Computed properties of TiSn2TaS8 (P2/m)

The starting structure is that of SnS2 (P-3m1), with 1/4 of the Sn replaced by Ti and 1/4 of the Sn replaced by Ta in one ordered arrangement.

We optimised the atoms and lattice with plane-wave r2SCAN+D3(BJ) in VASP, keeping the symmetry. For comparison we relaxed it with rev-vdW-DF2 (VASP).

Computing times, on virtual CPUs of a shared Intel Xeon server
Method | k-points | One run
r2SCAN+D3(BJ) (VASP) | 5×8×2 | not given
r2SCAN+D3(BJ) (GPAW) | 5×8×2 | 3.5 min on 8 CPUs
rev-vdW-DF2 (VASP) | 5×8×2 | not given
r2SCAN+rVV10 (VASP) | 5×8×2 | not given
One run is the wall time to compute the 12-atom cell from scratch, at fixed geometry with those k-points, plus any analysis of its bands, orbitals and charges, which differs between methods.

The formation energy's elemental references include the S8 molecule. The density of states is a broadened average over interpolated bands, and can be 20% or more from the value at the Fermi level itself.

Property | Method and value
Formation energy (eV/atom) | r2SCAN+D3(BJ) gives −0.941, rev-vdW-DF2 gives −0.865
Volume per atom (Å³) | r2SCAN+D3(BJ) gives 21.56, rev-vdW-DF2 gives 21.53
Density of states within 0.4 eV of E_F (states/eV per atom) | r2SCAN+D3(BJ) gives 0.25, rev-vdW-DF2 gives 0.28

It has no band gap in r2SCAN+D3(BJ), and the states at the Fermi level are mainly Ta d and Ti d. With 7×11×3 k-points in place of 5×8×2, r2SCAN+D3(BJ) gives a density of states within 0.4 eV of E_F of 0.22 states/eV per atom.

The crystal is monoclinic (P2/m). Its primitive cell in JSON:
{"lattice_angstrom": [[5.7908, 0.0, -0.0088], [0.0, 3.5176, 0.0], [-0.0157, 0.0, 12.701]], "species": ["S", "S", "S", "S", "S", "S", "S", "S", "Ti", "Sn", "Sn", "Ta"], "fractional": [[0.7546, 0.0, 0.5792], [0.2424, 0.5, 0.6594], [0.7576, 0.5, 0.3406], [0.2454, 0.0, 0.4208], [0.7573, 0.0, 0.0757], [0.252, 0.5, 0.1579], [0.748, 0.5, 0.8421], [0.2427, 0.0, 0.9243], [0.0, 0.5, 0.0], [0.998, 0.0, 0.7569], [0.002, 0.0, 0.2431], [0.0, 0.5, 0.5]]}